Relaxed structures: NaF

In NaF, one Na atom in 16 was replaced by Li, Ag or Pb. All runs used one cell of 32 atoms, in which the atoms and the lattice relaxed.

Li substituting for Na in NaF (Fm-3m), 1 in 16, relaxed in PBEsol (VASP):
{"group": "Im-3m", "cell": {"a": 9.193}, "sites": [["F", "8c", 0.25, 0.25, 0.25], ["F", "12d", 0, 0.25, 0.5], ["F", "12e", 0, 0, 0.2384], ["Li", "2a", 0, 0, 0], ["Na", "6b", 0, 0, 0.5], ["Na", "24h", 0, 0.2479, 0.2479]]}

Pb substituting for Na in NaF (Fm-3m), 1 in 16, spin-polarized, relaxed in PBEsol (VASP):
{"group": "Im-3m", "cell": {"a": 9.46}, "sites": [["F", "8c", 0.25, 0.25, 0.25], ["F", "12d", 0, 0.25, 0.5], ["F", "12e", 0, 0, 0.2675], ["Na", "6b", 0, 0, 0.5], ["Na", "24h", 0, 0.255, 0.255], ["Pb", "2a", 0, 0, 0]]}
